Relaxed structures: Mg2BiSbO6

In Mg2BiSbO6, every Bi atom was replaced by As or Y. Each began in the structure of Mg2BiSbO6, and the atoms and the lattice relaxed within its symmetry.

Mg2AsSbO6 (R-3), unstable to distortion according to a learned potential, relaxed in PBEsol:
{"group": "R-3", "cell": {"a": 5.275, "c": 14.647}, "sites": [["As", "3a", 0, 0, 0], ["Mg", "6c", 0, 0, 0.1967], ["O", "18f", 0.0092, 0.3709, 0.7615], ["Sb", "3b", 0, 0, 0.5]]}

Mg2AsSbO6 (R-3), unstable to distortion according to a learned potential, relaxed in r2SCAN+D3(BJ):
{"group": "R-3", "cell": {"a": 5.248, "c": 14.596}, "sites": [["As", "3a", 0, 0, 0], ["Mg", "6c", 0, 0, 0.1965], ["O", "18f", 0.0071, 0.3688, 0.7616], ["Sb", "3b", 0, 0, 0.5]]}

Mg2YSbO6 (R-3), relaxed in PBEsol:
{"group": "R-3", "cell": {"a": 5.252, "c": 15.688}, "sites": [["Mg", "6c", 0, 0, 0.3085], ["O", "18f", 0.0032, 0.6385, 0.2648], ["Sb", "3a", 0, 0, 0], ["Y", "3b", 0, 0, 0.5]]}

Mg2YSbO6 (R-3), relaxed in r2SCAN+D3(BJ):
{"group": "R-3", "cell": {"a": 5.228, "c": 15.68}, "sites": [["Mg", "6c", 0, 0, 0.1912], ["O", "18f", 0.0014, 0.3625, 0.7651], ["Sb", "3b", 0, 0, 0.5], ["Y", "3a", 0, 0, 0]]}

Mg2YSbO6 (R-3), held on the lattice of Mg2BiSbO6, relaxed in r2SCAN:
{"group": "R-3", "cell": {"a": 5.281, "c": 16.35}, "sites": [["Mg", "6c", 0, 0, 0.1883], ["O", "18f", 0.0031, 0.3661, 0.7669], ["Sb", "3b", 0, 0, 0.5], ["Y", "3a", 0, 0, 0]]}

Mg2YSbO6 (R-3), held on the lattice of Mg2BiSbO6, relaxed in PBEsol:
{"group": "R-3", "cell": {"a": 5.296, "c": 16.316}, "sites": [["Mg", "6c", 0, 0, 0.3114], ["O", "18f", 0.0048, 0.6369, 0.2664], ["Sb", "3a", 0, 0, 0], ["Y", "3b", 0, 0, 0.5]]}

Mg2YSbO6 (R-3), held on the lattice of Mg2BiSbO6, relaxed in r2SCAN+D3(BJ):
{"group": "R-3", "cell": {"a": 5.264, "c": 16.288}, "sites": [["Mg", "6c", 0, 0, 0.1885], ["O", "18f", 0.003, 0.3655, 0.7667], ["Sb", "3b", 0, 0, 0.5], ["Y", "3a", 0, 0, 0]]}
